Crystal record: Ca6Ag6As5P (P-6)

Ca6Ag6As5P was derived from CaAgP (P-62m) by replacing 83.3% of the P by As in an ordered pattern.

Quantum ESPRESSO relaxed the cell in PBEsol, with GBRV 1.5 ultrasoft PBEsol pseudopotentials, cutoffs of 50 Ry for the orbitals and 400 Ry for the density, and Gaussian smearing of 0.02 eV. A copy was also relaxed with the machine-learned potential PET-OMat-S.

Computing times, on virtual CPUs of a shared server
Method | k-points | One run
PBEsol (Quantum ESPRESSO) | 4×4×3 | 4.1 min on 8 CPUs
PET-OMat-S | n/a | under 1 s on 1 CPU
One run is the wall time to compute the 18-atom cell from scratch, at fixed geometry with those k-points, plus any analysis of its bands, orbitals and charges, which differs between methods.

The formation energy's elemental references include orthorhombic P.

The crystal is hexagonal (P-6). Its primitive cell in fractional coordinates:
a, b, c = 7.073, 7.073, 8.465 Å; α, β, γ = 90°, 90°, 120°
As 0 0 0.2467
As 0 0 0.7533
As 0.6667 0.3333 0.5
As 0.6667 0.3333 0
As 0.3333 0.6667 0.5
P 0.3333 0.6667 0
Ca 0.0017 0.4158 0.248
Ca 0.0017 0.4158 0.752
Ca 0.4141 0.9983 0.248
Ca 0.4141 0.9983 0.752
Ca 0.5842 0.5859 0.248
Ca 0.5842 0.5859 0.752
Ag 0.01 0.7497 0
Ag 0.9993 0.7513 0.5
Ag 0.7397 0.99 0
Ag 0.752 0.0007 0.5
Ag 0.2503 0.2603 0
Ag 0.2487 0.248 0.5

At 0 K, PET-OMat-S finds no imaginary vibration at the zone centre.

Method | Formation energy (eV/atom) | Volume per atom (Å³) | Bulk modulus (GPa)
PBEsol | −0.813 | 20.38 | n/a
PET-OMat-S | −0.774 | 21.58 | 60

It has no band gap in PBEsol.